Relaxed structures from a DFT study of Hf on Zr's site in ZrO2 (P42/nmc)

They can include metastable forms and reference structures, such as a clean host or a free molecule. Learned potentials proposed many of the starting structures, and made any amorphous part.

A periodic cell (HfO40Zr19, charge +1, net moment 1 μB), relaxed in HSE06:
60
Lattice="3.6008 7.2017 -5.2272 3.6008 7.2017 5.2272 7.2017 -3.6008 -5.2272" pbc="T T T"
O 9.899 2.696 -8.121
O 8.096 4.548 -7.575
Zr 6.308 4.519 -6.527
Zr 9.894 4.497 -6.534
O 6.289 2.721 -5.486
O 9.912 2.694 -5.503
O 6.275 6.323 -5.508
O 9.915 6.291 -5.488
O 13.496 9.93 -5.524
O 8.097 0.906 -4.969
O 8.099 4.504 -4.954
O 11.858 8.005 -4.965
O 8.104 8.098 -4.969
O 4.464 4.537 -4.946
Zr 8.112 -0.861 -3.901
Zr 8.118 2.7 -3.927
Zr 11.694 6.235 -3.885
Zr 8.106 6.31 -3.928
Zr 4.479 6.359 -3.944
Zr 11.721 9.833 -3.947
Zr 8.097 9.88 -3.907
Zr 4.53 2.806 -3.845
O 6.298 -0.895 -2.888
O 2.703 2.714 -2.865
O 6.33 2.708 -2.87
O 9.913 2.651 -2.882
O 6.29 6.331 -2.908
O 9.908 6.297 -2.88
O 6.296 9.893 -2.88
O 9.919 9.883 -2.893
O 4.511 0.9 -2.352
O 4.477 8.092 -2.358
O 8.108 8.088 -2.365
O 8.11 0.888 -2.344
O 4.522 4.482 -2.324
O 8.109 4.51 -2.337
O 11.705 8.111 -2.35
O 8.122 11.681 -2.336
Hf 6.282 7.995 -1.388
Zr 2.711 0.918 -1.322
Zr 6.297 0.856 -1.328
Zr 6.33 4.443 -1.277
Zr 2.703 4.49 -1.304
Zr 9.888 4.569 -1.284
Zr 9.915 8.165 -1.347
Zr 6.329 11.753 -1.333
O 6.378 2.635 -0.268
O 2.706 2.702 -0.262
O 6.334 6.266 -0.286
O 9.756 6.394 -0.265
O 6.436 9.775 -0.262
O 0.833 0.959 0.264
O 4.537 4.472 0.279
O 8.103 4.475 0.294
O 4.516 8.08 0.258
O 7.968 8.222 0.254
Zr 4.501 6.28 1.291
Zr 8.078 6.254 1.33
O 6.284 6.317 2.334
O 4.489 8.118 2.89

A periodic cell (HfO40Zr19, charge +2), relaxed in DD-RSH-CAM:
60
Lattice="3.6008 7.2017 -5.2272 3.6008 7.2017 5.2272 7.2017 -3.6008 -5.2272" pbc="T T T"
O 9.986 2.921 -8.113
O 7.971 4.506 -7.647
Zr 6.179 4.488 -6.591
Zr 9.613 4.525 -6.494
O 6.302 2.703 -5.562
O 9.877 2.696 -5.47
O 6.249 6.276 -5.541
O 9.819 6.343 -5.488
O 13.539 9.873 -5.522
O 8.084 0.948 -5.022
O 4.515 4.454 -5.024
O 8.091 4.519 -4.998
O 8.037 8.117 -5.008
O 11.725 8.12 -4.992
Zr 8.081 -0.818 -4.026
Zr 4.517 2.677 -3.959
Zr 8.09 2.72 -3.953
Zr 4.523 6.22 -4.025
Zr 8.134 6.35 -3.922
Zr 11.775 6.421 -3.867
Zr 8.063 9.849 -3.935
Zr 11.746 9.952 -3.937
O 9.906 9.909 -2.961
O 6.361 -1.135 -2.905
O 2.762 2.685 -2.874
O 6.302 2.693 -2.929
O 9.85 2.725 -2.874
O 9.969 6.334 -2.912
O 6.241 6.561 -2.903
O 6.219 9.658 -2.884
O 4.523 0.788 -2.388
O 8.078 0.842 -2.401
O 4.541 4.557 -2.402
O 8.078 4.615 -2.382
O 8.241 8.102 -2.425
O 11.813 8.146 -2.41
O 7.989 11.655 -2.412
Zr 10.026 8.117 -1.359
Zr 2.706 0.89 -1.318
Zr 6.291 0.902 -1.324
Zr 2.797 4.526 -1.299
Zr 6.319 4.499 -1.311
Zr 9.901 4.515 -1.322
Hf 6.594 8.078 -1.284
Zr 6.213 11.677 -1.287
O 4.509 8.101 -1.099
O 2.67 2.732 -0.294
O 6.306 2.699 -0.325
O 6.384 6.27 -0.265
O 9.958 6.327 -0.316
O 6.331 9.894 -0.247
O 4.488 4.479 0.234
O 8.167 4.487 0.224
O 8.107 8.085 0.214
O 4.492 8.102 0.319
O 0.901 0.901 0.384
Zr 8.072 6.258 1.3
Zr 4.438 6.178 1.358
O 6.24 6.261 2.315
O 4.506 8.105 2.889

A periodic cell (HfO40Zr19, charge +1, net moment 1 μB), relaxed in DD-RSH-CAM:
60
Lattice="3.6008 7.2017 -5.2272 3.6008 7.2017 5.2272 7.2017 -3.6008 -5.2272" pbc="T T T"
O 9.93 2.789 -8.133
O 8.031 4.507 -7.589
Zr 6.229 4.497 -6.569
Zr 9.725 4.517 -6.48
O 6.3 2.701 -5.552
O 9.864 2.695 -5.504
O 6.26 6.288 -5.53
O 9.846 6.338 -5.501
O 13.538 9.881 -5.531
O 8.082 0.935 -4.989
O 4.51 4.464 -4.991
O 8.111 4.522 -4.963
O 8.057 8.118 -4.97
O 11.724 8.099 -4.978
Zr 8.092 -0.813 -3.96
Zr 4.517 6.214 -3.962
Zr 4.507 2.672 -3.946
Zr 8.101 2.724 -3.94
Zr 8.123 6.339 -3.913
Zr 11.736 6.333 -3.917
Zr 8.088 9.894 -3.933
Zr 11.728 9.907 -3.935
O 6.311 -0.99 -2.905
O 2.729 2.697 -2.905
O 6.302 2.693 -2.929
O 9.882 2.717 -2.906
O 9.936 6.306 -2.913
O 6.295 6.423 -2.901
O 6.282 9.794 -2.903
O 9.908 9.91 -2.948
O 4.508 0.864 -2.355
O 8.098 0.867 -2.375
O 4.524 4.534 -2.375
O 8.187 8.101 -2.369
O 11.752 8.122 -2.374
O 8.052 11.681 -2.375
O 8.092 4.541 -2.349
O 4.509 8.107 -1.836
Zr 2.72 0.899 -1.295
Zr 6.299 0.901 -1.33
Zr 2.74 4.519 -1.324
Zr 6.311 4.502 -1.313
Zr 9.885 4.502 -1.303
Hf 6.492 8.083 -1.274
Zr 9.981 8.103 -1.336
Zr 6.271 11.681 -1.308
O 2.669 2.727 -0.304
O 6.303 2.698 -0.321
O 6.346 6.278 -0.277
O 9.944 6.31 -0.304
O 6.334 9.89 -0.28
O 4.49 4.501 0.248
O 8.137 4.485 0.261
O 4.483 8.102 0.326
O 8.087 8.079 0.251
O 0.904 0.901 0.501
Zr 4.479 6.267 1.309
Zr 8.087 6.266 1.311
O 6.274 6.29 2.314
O 4.506 8.105 2.979

A periodic cell (HfO40Zr19), relaxed in DD-RSH-CAM:
60
Lattice="3.6008 7.2017 -5.2272 3.6008 7.2017 5.2272 7.2017 -3.6008 -5.2272" pbc="T T T"
O 9.904 2.704 -8.142
O 8.104 4.498 -7.545
Zr 6.304 4.502 -6.54
Zr 9.905 4.498 -6.542
O 6.298 2.7 -5.526
O 9.91 2.699 -5.528
O 6.301 6.299 -5.528
O 9.907 6.296 -5.527
O 13.498 9.903 -5.527
O 8.107 0.901 -4.929
O 4.497 4.5 -4.932
O 8.1 4.497 -4.932
O 8.103 8.1 -4.929
O 11.711 8.095 -4.929
Zr 8.105 -0.901 -3.924
Zr 4.504 2.698 -3.923
Zr 8.108 2.701 -3.917
Zr 4.503 6.301 -3.921
Zr 8.101 6.297 -3.92
Zr 11.703 6.294 -3.918
Zr 8.104 9.9 -3.92
Zr 11.704 9.898 -3.924
O 6.304 -0.903 -2.915
O 2.704 2.702 -2.913
O 6.304 2.7 -2.913
O 9.907 2.706 -2.915
O 6.301 6.305 -2.917
O 9.903 6.3 -2.914
O 6.302 9.894 -2.916
O 9.902 9.897 -2.914
O 4.505 0.898 -2.314
O 8.105 0.901 -2.318
O 4.504 4.504 -2.316
O 8.103 4.502 -2.316
O 4.501 8.098 -2.32
O 8.11 8.099 -2.316
O 11.705 8.107 -2.316
O 8.102 11.698 -2.317
Zr 2.702 0.896 -1.311
Zr 6.306 0.894 -1.308
Zr 2.7 4.502 -1.312
Zr 6.303 4.497 -1.306
Zr 9.903 4.5 -1.311
Hf 6.303 8.098 -1.308
Zr 9.903 8.102 -1.309
Zr 6.304 11.705 -1.306
O 2.703 2.7 -0.301
O 6.312 2.694 -0.3
O 6.301 6.295 -0.301
O 9.898 6.302 -0.3
O 6.309 9.905 -0.3
O 0.898 0.9 0.296
O 4.512 4.498 0.297
O 8.099 4.499 0.298
O 4.511 8.102 0.294
O 8.1 8.1 0.299
Zr 4.507 6.302 1.306
Zr 8.104 6.297 1.302
O 6.304 6.299 2.312
O 4.504 8.104 2.91

A periodic cell (HfO40Zr19, charge +1, net moment 1 μB), relaxed in DD-RSH-CAM:
60
Lattice="3.6008 7.2017 -5.2272 3.6008 7.2017 5.2272 7.2017 -3.6008 -5.2272" pbc="T T T"
O 9.898 2.695 -8.136
O 8.096 4.553 -7.562
Zr 6.309 4.519 -6.527
Zr 9.893 4.497 -6.535
O 6.291 2.723 -5.499
O 9.912 2.693 -5.517
O 6.274 6.324 -5.522
O 9.916 6.291 -5.502
O 13.496 9.933 -5.538
O 8.098 0.906 -4.955
O 11.861 8.006 -4.952
O 8.104 8.098 -4.956
O 4.46 4.539 -4.932
O 8.099 4.505 -4.94
Zr 8.112 -0.861 -3.9
Zr 8.119 2.7 -3.928
Zr 11.694 6.235 -3.884
Zr 8.107 6.311 -3.928
Zr 4.476 6.361 -3.945
Zr 11.719 9.831 -3.947
Zr 8.096 9.879 -3.905
Zr 4.531 2.812 -3.84
O 6.297 -0.891 -2.901
O 9.913 2.646 -2.896
O 2.703 2.716 -2.877
O 6.332 2.71 -2.881
O 6.289 6.334 -2.922
O 9.909 6.296 -2.893
O 6.296 9.892 -2.893
O 9.919 9.879 -2.905
O 8.111 8.086 -2.356
O 4.512 0.901 -2.339
O 8.111 0.885 -2.33
O 4.523 4.477 -2.31
O 8.11 4.51 -2.322
O 4.473 8.089 -2.349
O 11.703 8.111 -2.336
O 8.121 11.682 -2.321
Hf 6.282 7.987 -1.394
Zr 2.713 0.918 -1.324
Zr 6.296 0.855 -1.329
Zr 6.332 4.439 -1.275
Zr 2.702 4.489 -1.304
Zr 9.89 4.572 -1.283
Zr 9.913 8.166 -1.345
Zr 6.328 11.761 -1.334
O 6.38 2.634 -0.28
O 2.705 2.701 -0.276
O 6.336 6.26 -0.298
O 9.755 6.393 -0.278
O 6.439 9.768 -0.277
O 0.832 0.96 0.277
O 4.537 4.471 0.293
O 8.104 4.474 0.308
O 4.515 8.078 0.272
O 7.962 8.235 0.27
Zr 4.502 6.279 1.291
Zr 8.08 6.252 1.328
O 6.285 6.316 2.319
O 4.489 8.123 2.903
